Relaxed structures: Ti3Al

In Ti3Al, a fraction x of the Al atoms was replaced by Ga. Every composition used one cell of 8 atoms with 2 of these sites, and the atoms and the lattice relaxed.

Ti3Ga (P63/mmc), relaxed in PBEsol (VASP):
{"group": "P6_3/mmc", "cell": {"a": 5.616, "c": 4.59}, "sites": [["Ga", "2c", "1/3", "2/3", 0.25], ["Ti", "6h", 0.1701, 0.3403, 0.75]]}
